Relaxed structures: CuGeO3

The amount of Pd in CuGeO3 was varied, by putting it in place of one Ge atom in cells of 40 and 20 atoms. In each cell the atoms and the lattice relaxed.

Pd substituting for Ge in CuGeO3 (Pmma), 12.5% Pd, spin-polarized, not the ground state, relaxed in r2SCAN+rVV10 (doubtful):
{"group": "Amm2", "cell": {"a": 8.154, "b": 11.813, "c": 9.63}, "sites": [["Cu", "8f", 0.2501, 0.1237, 0.8764], ["Cu", "8f", 0.2592, 0.1267, 0.3815], ["Ge", "2a", 0, 0, 0.096], ["Ge", "2a", 0, 0, 0.5944], ["Ge", "2b", 0.5, 0, 0.1639], ["Ge", "4d", 0, 0.2493, 0.0939], ["Ge", "4e", 0.5, 0.2488, 0.6529], ["O", "4c", 0.1732, 0, 0.9869], ["O", "4c", 0.1774, 0, 0.4928], ["O", "4c", 0.3215, 0, 0.7729], ["O", "4c", 0.3248, 0, 0.2679], ["O", "4d", 0, 0.1246, 0.1971], ["O", "4d", 0, 0.1258, 0.6961], ["O", "4e", 0.5, 0.1214, 0.0594], ["O", "4e", 0.5, 0.1482, 0.5212], ["O", "8f", 0.1729, 0.2473, 0.9871], ["O", "8f", 0.3259, 0.2461, 0.7621], ["Pd", "2b", 0.5, 0, 0.6355]]}

Pd substituting for Ge in CuGeO3 (Pmma), 12.5% Pd, spin-polarized, not the ground state, relaxed in rVV10:
{"group": "Amm2", "cell": {"a": 8.292, "b": 12.161, "c": 9.795}, "sites": [["Cu", "8f", 0.2518, 0.1246, 0.8729], ["Cu", "8f", 0.2545, 0.1256, 0.3818], ["Ge", "2a", 0, 0, 0.0876], ["Ge", "2a", 0, 0, 0.5959], ["Ge", "2b", 0.5, 0, 0.1659], ["Ge", "4d", 0, 0.2493, 0.092], ["Ge", "4e", 0.5, 0.2456, 0.1592], ["O", "4c", 0.1755, 0, 0.9783], ["O", "4c", 0.1795, 0, 0.4946], ["O", "4c", 0.3226, 0, 0.2693], ["O", "4c", 0.3281, 0, 0.7706], ["O", "4d", 0, 0.1228, 0.1915], ["O", "4d", 0, 0.1263, 0.6958], ["O", "4e", 0.5, 0.1196, 0.0608], ["O", "4e", 0.5, 0.1502, 0.5362], ["O", "8f", 0.175, 0.2479, 0.9867], ["O", "8f", 0.3232, 0.2495, 0.2651], ["Pd", "2b", 0.5, 0, 0.6279]]}

Pd substituting for Ge in CuGeO3 (Pmma), 25% Pd, spin-polarized, not the ground state, relaxed in rVV10 (doubtful):
20
Lattice="0.1299 2.9906 -4.7894 -0.1616 -3.0319 -4.8147 -8.6614 -0.431 -0.0286" pbc="T T T"
O -2.175 -0.125 -7.864
Ge -2.288 -1.639 -6.874
Ge -2.117 1.374 -6.84
O -6.874 -0.463 -6.351
O -0.827 -1.734 -5.848
O -3.745 -1.548 -5.836
O -0.642 1.338 -5.834
O -3.555 1.415 -5.797
Cu -8.527 -0.668 -4.961
Cu -4.661 -3.044 -4.912
Cu -4.341 -0.035 -4.795
Cu 0.096 2.775 -4.79
O -8.12 -2.23 -3.916
O -5.133 -1.477 -3.878
O -7.852 0.891 -3.759
O -4.982 1.447 -3.721
O -2.219 -0.112 -3.067
Pd -6.685 -1.764 -2.749
Ge -6.429 1.191 -2.654
O -6.145 -0.194 -1.531
